Orthorhombic SrCaAuCu from first principles

This crystal was built from SrCaAuZn (Amm2) by replacing Zn by Cu.

Method
Our DFT code relaxed the cell in r2SCAN, with our DFT code's soft PAW datasets, plane waves to 500 eV, Gaussian smearing of 0.1 eV. A copy was also relaxed with PBEsol (our DFT code).

Computing times, on virtual CPUs of a shared AMD EPYC server
Method | k-points | One run
r2SCAN (our DFT code) | 9×10×10 | 2.1 min on 1 CPU
PBEsol (our DFT code) | 9×10×10 | 59 s on 1 CPU
v2-sregTM (VASP) | 9×10×10 | not given
r2SCAN+SOC (our DFT code) | 9×10×10 | 1.8 min on 2 CPUs
HSE06 (our DFT code) | 7×8×8 | 68 s on 6 CPUs
HSE12 (our DFT code) | 7×8×8 | 75 s on 6 CPUs
One run is the wall time to compute the 4-atom cell from scratch, at fixed geometry with those k-points, plus any analysis of its bands, orbitals and charges, which differs between methods.

The plasma energy is the unscreened one, from the bands' slopes on the Fermi surface, which was sampled on a fine grid of its own, and not on the k-mesh. It is not the plasmon's energy, which is shifted by transitions between bands. Among metals that have been measured, Drude fits to optical data mostly come within 10% of such values for simple and noble metals. They are up to about 40% lower for transition metals and their compounds, and lower still for strongly correlated ones. The mean over directions is a root mean square. Spin-orbit coupling can matter with Au: in tests on metals with 5d elements, it lowered the plasma energy by 5% typically and 17% at most. The resistivity is only the part that phonons cause in a perfect, ordered crystal, by the Boltzmann equation with harmonic phonons and no thermal expansion. In tests, half of 74 compounds measured 1.1 to 2 times r2SCAN's value, or 1.2 to 2.1 times PBEsol's, in part from their defects. A quarter measured more, carbides often several times as much, and a few about a third less than was computed. Spin-orbit coupling is left out, and can matter with Au: in tests with Ta, W, Re, Ir and Pt, leaving it out put the resistivity 4 to 36% low. The mean over directions is the inverse of the mean conductivity, and is near a polycrystal's value.

Structure
data_SrCaAuCu
_symmetry_space_group_name_H-M 'Amm2'
_symmetry_Int_Tables_number 38
_cell_length_a 4.488
_cell_length_b 4.283
_cell_length_c 11.096
_cell_angle_alpha 90
_cell_angle_beta 90
_cell_angle_gamma 90
loop_
_atom_site_label
_atom_site_fract_x
_atom_site_fract_y
_atom_site_fract_z
Ca1 0.5 0 0.2844
Cu1 0 0 0.7112
Sr1 0 0 0.0012
Au1 0.5 0 0.5849

Stability
At 0 K, r2SCAN finds no imaginary vibration in a supercell of 108 atoms.

Properties
Method | Formation energy (eV/atom) | Volume per atom (Å³) | Resistivity from phonons at 300 K (mean over directions), in μΩ cm | Drude plasma energy (mean over directions), in eV
r2SCAN | −0.459 | 26.66 | 16.8 | 4.26
PBEsol | −0.412 | 25.76 | 15.5 | 4.24

It has no band gap in r2SCAN. It has none in HSE06 or HSE12 either.